Relaxed structures: LaPtBN

In LaPtBN, one La atom in 8 was replaced by Y, Zr or Nd. All runs used one cell of 32 atoms, in which the atoms and the lattice relaxed.

LaPtBN (P4/nmm), relaxed in PBEsol:
{"group": "P4/nmm", "origin": 2, "cell": {"a": 3.805, "c": 7.805}, "sites": [["B", "2c", 0.25, 0.25, 0.8379], ["La", "2c", 0.25, 0.25, 0.3351], ["N", "2c", 0.25, 0.25, 0.6532], ["Pt", "2a", 0.25, 0.75, 0]]}

LaPtBN (P4/nmm), relaxed in r2SCAN+SOC:
{"group": "P4/nmm", "origin": 2, "cell": {"a": 3.832, "c": 7.867}, "sites": [["B", "2c", 0.25, 0.25, 0.8371], ["La", "2c", 0.25, 0.25, 0.334], ["N", "2c", 0.25, 0.25, 0.6542], ["Pt", "2a", 0.25, 0.75, 0]]}

LaPtBN (P4/nmm), relaxed in HSEsol:
{"group": "P4/nmm", "origin": 2, "cell": {"a": 3.794, "c": 7.8}, "sites": [["B", "2c", 0.25, 0.25, 0.8369], ["La", "2c", 0.25, 0.25, 0.3342], ["N", "2c", 0.25, 0.25, 0.6535], ["Pt", "2a", 0.25, 0.75, 0]]}

LaPtBN (P4/nmm), relaxed in HSE06:
{"group": "P4/nmm", "origin": 2, "cell": {"a": 3.82, "c": 7.845}, "sites": [["B", "2c", 0.25, 0.25, 0.8362], ["La", "2c", 0.25, 0.25, 0.3338], ["N", "2c", 0.25, 0.25, 0.6538], ["Pt", "2a", 0.25, 0.75, 0]]}

Y substituting for La in LaPtBN (P4/nmm), 1 in 8, relaxed in r2SCAN:
{"group": "I4mm", "cell": {"a": 7.643, "c": 15.665}, "sites": [["B", "2a", 0, 0, 0.4141], ["B", "2a", 0, 0, 0.918], ["B", "4b", 0, 0.5, 0.4195], ["B", "8c", 0.2466, 0.2466, 0.0818], ["La", "2a", 0, 0, 0.6673], ["La", "4b", 0, 0.5, 0.1672], ["La", "8c", 0.2486, 0.2486, 0.3325], ["N", "2a", 0, 0, 0.3217], ["N", "2a", 0, 0, 0.8267], ["N", "4b", 0, 0.5, 0.3276], ["N", "8c", 0.2406, 0.2406, 0.1734], ["Pt", "8d", 0, 0.2488, 0.0005], ["Pt", "8d", 0, 0.2494, 0.5005], ["Y", "2a", 0, 0, 0.1686]]}

Y substituting for La in LaPtBN (P4/nmm), 1 in 8, relaxed in PBEsol:
{"group": "I4mm", "cell": {"a": 7.581, "c": 15.553}, "sites": [["B", "2a", 0, 0, 0.4146], ["B", "2a", 0, 0, 0.9184], ["B", "4b", 0, 0.5, 0.4197], ["B", "8c", 0.247, 0.247, 0.0815], ["La", "2a", 0, 0, 0.6678], ["La", "4b", 0, 0.5, 0.1676], ["La", "8c", 0.2487, 0.2487, 0.3322], ["N", "2a", 0, 0, 0.3213], ["N", "2a", 0, 0, 0.8261], ["N", "4b", 0, 0.5, 0.3269], ["N", "8c", 0.2412, 0.2412, 0.174], ["Pt", "8d", 0, 0.2489, 0.0005], ["Pt", "8d", 0, 0.2494, 0.5005], ["Y", "2a", 0, 0, 0.1692]]}

Y substituting for La in LaPtBN (P4/nmm), 1 in 8, relaxed in r2SCAN+SOC:
{"group": "I4mm", "cell": {"a": 7.632, "c": 15.677}, "sites": [["B", "2a", 0, 0, 0.4143], ["B", "2a", 0, 0, 0.9179], ["B", "4b", 0, 0.5, 0.4194], ["B", "8c", 0.2465, 0.2465, 0.0819], ["La", "2a", 0, 0, 0.667], ["La", "4b", 0, 0.5, 0.1671], ["La", "8c", 0.2486, 0.2486, 0.3327], ["N", "2a", 0, 0, 0.3218], ["N", "2a", 0, 0, 0.8265], ["N", "4b", 0, 0.5, 0.3274], ["N", "8c", 0.2408, 0.2408, 0.1736], ["Pt", "8d", 0, 0.2488, 0.0005], ["Pt", "8d", 0, 0.2495, 0.5005], ["Y", "2a", 0, 0, 0.1683]]}

Y substituting for La in LaPtBN (P4/nmm), 1 in 8, relaxed in HSEsol:
{"group": "I4mm", "cell": {"a": 7.559, "c": 15.535}, "sites": [["B", "2a", 0, 0, 0.4138], ["B", "2a", 0, 0, 0.9183], ["B", "4b", 0, 0.5, 0.4194], ["B", "8c", 0.2478, 0.2478, 0.0818], ["La", "2a", 0, 0, 0.6672], ["La", "4b", 0, 0.5, 0.167], ["La", "8c", 0.2484, 0.2484, 0.3326], ["N", "2a", 0, 0, 0.3209], ["N", "2a", 0, 0, 0.8268], ["N", "4b", 0, 0.5, 0.3271], ["N", "8c", 0.2405, 0.2405, 0.1737], ["Pt", "8d", 0, 0.2487, 0.0005], ["Pt", "8d", 0, 0.2494, 0.5005], ["Y", "2a", 0, 0, 0.1692]]}

Y substituting for La in LaPtBN (P4/nmm), 1 in 8, relaxed in HSE06:
{"group": "I4mm", "cell": {"a": 7.611, "c": 15.624}, "sites": [["B", "2a", 0, 0, 0.4135], ["B", "2a", 0, 0, 0.918], ["B", "4b", 0, 0.5, 0.4191], ["B", "8c", 0.2477, 0.2477, 0.0821], ["La", "2a", 0, 0, 0.6669], ["La", "4b", 0, 0.5, 0.1669], ["La", "8c", 0.2483, 0.2483, 0.3328], ["N", "2a", 0, 0, 0.3211], ["N", "2a", 0, 0, 0.827], ["N", "4b", 0, 0.5, 0.3272], ["N", "8c", 0.2406, 0.2406, 0.1736], ["Pt", "8d", 0, 0.2487, 0.0005], ["Pt", "8d", 0, 0.2495, 0.5005], ["Y", "2a", 0, 0, 0.169]]}

Zr substituting for La in LaPtBN (P4/nmm), 1 in 8, relaxed in r2SCAN:
{"group": "I4mm", "cell": {"a": 7.616, "c": 15.62}, "sites": [["B", "2a", 0, 0, 0.411], ["B", "2a", 0, 0, 0.9167], ["B", "4b", 0, 0.5, 0.4198], ["B", "8c", 0.243, 0.243, 0.0822], ["La", "2a", 0, 0, 0.6669], ["La", "4b", 0, 0.5, 0.1667], ["La", "8c", 0.2477, 0.2477, 0.3325], ["N", "2a", 0, 0, 0.3167], ["N", "2a", 0, 0, 0.8252], ["N", "4b", 0, 0.5, 0.3275], ["N", "8c", 0.2308, 0.2308, 0.174], ["Pt", "8d", 0, 0.248, 0.0002], ["Pt", "8d", 0, 0.2488, 0.5015], ["Zr", "2a", 0, 0, 0.1735]]}

Zr substituting for La in LaPtBN (P4/nmm), 1 in 8, relaxed in PBEsol:
{"group": "I4mm", "cell": {"a": 7.555, "c": 15.51}, "sites": [["B", "2a", 0, 0, 0.4114], ["B", "2a", 0, 0, 0.9172], ["B", "4b", 0, 0.5, 0.42], ["B", "8c", 0.2439, 0.2439, 0.0819], ["La", "2a", 0, 0, 0.6676], ["La", "4b", 0, 0.5, 0.1671], ["La", "8c", 0.2478, 0.2478, 0.3321], ["N", "2a", 0, 0, 0.3164], ["N", "2a", 0, 0, 0.8249], ["N", "4b", 0, 0.5, 0.3268], ["N", "8c", 0.2317, 0.2317, 0.1746], ["Pt", "8d", 0, 0.2482, 0.0004], ["Pt", "8d", 0, 0.2487, 0.5013], ["Zr", "2a", 0, 0, 0.1739]]}

Zr substituting for La in LaPtBN (P4/nmm), 1 in 8, relaxed in r2SCAN+SOC:
{"group": "I4mm", "cell": {"a": 7.607, "c": 15.624}, "sites": [["B", "2a", 0, 0, 0.4113], ["B", "2a", 0, 0, 0.9168], ["B", "4b", 0, 0.5, 0.4197], ["B", "8c", 0.2429, 0.2429, 0.0822], ["La", "2a", 0, 0, 0.6668], ["La", "4b", 0, 0.5, 0.1667], ["La", "8c", 0.2478, 0.2478, 0.3326], ["N", "2a", 0, 0, 0.3168], ["N", "2a", 0, 0, 0.8251], ["N", "4b", 0, 0.5, 0.3274], ["N", "8c", 0.2309, 0.2309, 0.1741], ["Pt", "8d", 0, 0.248, 0.0003], ["Pt", "8d", 0, 0.2489, 0.5015], ["Zr", "2a", 0, 0, 0.173]]}

Zr substituting for La in LaPtBN (P4/nmm), 1 in 8, relaxed in HSEsol:
{"group": "I4mm", "cell": {"a": 7.532, "c": 15.486}, "sites": [["B", "2a", 0, 0, 0.411], ["B", "2a", 0, 0, 0.9166], ["B", "4b", 0, 0.5, 0.4198], ["B", "8c", 0.2444, 0.2444, 0.0821], ["La", "2a", 0, 0, 0.6668], ["La", "4b", 0, 0.5, 0.1666], ["La", "8c", 0.2475, 0.2475, 0.3327], ["N", "2a", 0, 0, 0.3157], ["N", "2a", 0, 0, 0.825], ["N", "4b", 0, 0.5, 0.3269], ["N", "8c", 0.229, 0.229, 0.1743], ["Pt", "8d", 0, 0.2478, 0], ["Pt", "8d", 0, 0.2489, 0.5017], ["Zr", "2a", 0, 0, 0.1752]]}

Zr substituting for La in LaPtBN (P4/nmm), 1 in 8, relaxed in HSE06:
{"group": "I4mm", "cell": {"a": 7.585, "c": 15.565}, "sites": [["B", "2a", 0, 0, 0.4106], ["B", "2a", 0, 0, 0.9162], ["B", "4b", 0, 0.5, 0.4196], ["B", "8c", 0.2442, 0.2442, 0.0824], ["La", "2a", 0, 0, 0.6666], ["La", "4b", 0, 0.5, 0.1663], ["La", "8c", 0.2473, 0.2473, 0.3328], ["N", "2a", 0, 0, 0.3158], ["N", "2a", 0, 0, 0.8251], ["N", "4b", 0, 0.5, 0.3272], ["N", "8c", 0.2289, 0.2289, 0.1741], ["Pt", "8d", 0, 0.2477, 0.9999], ["Pt", "8d", 0, 0.2489, 0.5017], ["Zr", "2a", 0, 0, 0.1755]]}
